Relaxed structures: ZnWO4

One point defect at a time was put into ZnWO4: W-on-Zn antisite; W vacancy; O interstitial. The perfect cell has 24 atoms. Its lattice was held, and the atoms relaxed.

A neutral W-on-Zn antisite in ZnWO4 (P2/c), 24-atom cell, spin-polarized, relaxed in PBE (VASP):
24
Lattice="-4.6746 0 -4.9663 4.8023 0 -4.9899 4.7385 -5.8186 -0.0118" pbc="T T T"
Zn 2.475 -3.971 -8.663
W 0.112 -1.033 -8.712
O 1.316 -2.172 -7.958
O 5.857 -5.206 -7.824
O -0.984 -0.675 -7.093
O 3.608 -3.65 -6.989
W 4.816 -4.805 -6.254
Zn 2.449 -1.879 -6.229
O 1.29 -3.65 -5.468
O 6.037 -3.566 -5.521
O -3.594 -0.675 -5.341
O 1.104 -0.587 -5.318
O 3.788 -5.196 -4.652
O 8.518 -5.206 -4.657
O -1.18 -2.127 -4.552
O 3.582 -2.172 -4.499
Zn 2.423 -3.971 -3.794
W 0.048 -0.958 -3.734
O 1.276 -2.127 -2.915
O 5.784 -5.196 -2.839
O -1.008 -0.587 -2.149
O 3.536 -3.566 -1.969
W 2.385 -2.045 -1.25
W 4.757 -4.805 -1.237

A neutral O interstitial in ZnWO4 (P2/c), 24-atom cell, relaxed in PBE (VASP):
25
Lattice="-4.6746 0 -4.9663 4.8023 0 -4.9899 4.7385 -5.8186 -0.0118" pbc="T T T"
Zn 2.519 -3.983 -8.846
W 0.141 -0.974 -8.76
O 1.33 -2.183 -8.104
O 5.888 -5.295 -7.846
O 3.651 -3.735 -7.164
O -0.854 -0.614 -7.107
Zn 2.361 -1.742 -6.424
W 4.79 -4.779 -6.254
O 6.115 -3.725 -5.582
O 1.364 -3.568 -5.504
O 1.12 -0.621 -5.3
O -3.517 -0.502 -5.333
O 4.016 -2.149 -5.22
O 8.579 -5.242 -4.721
O 3.805 -5.142 -4.696
O -1.132 -2.155 -4.525
O 3.272 -2.186 -3.968
Zn 2.416 -4.087 -3.667
W 0.065 -1.049 -3.747
O 5.845 -5.183 -2.875
O 1.145 -2.185 -2.875
O -1.01 -0.521 -2.27
O 3.604 -3.661 -1.945
W 4.89 -4.75 -1.288
Zn 2.413 -1.861 -1.261
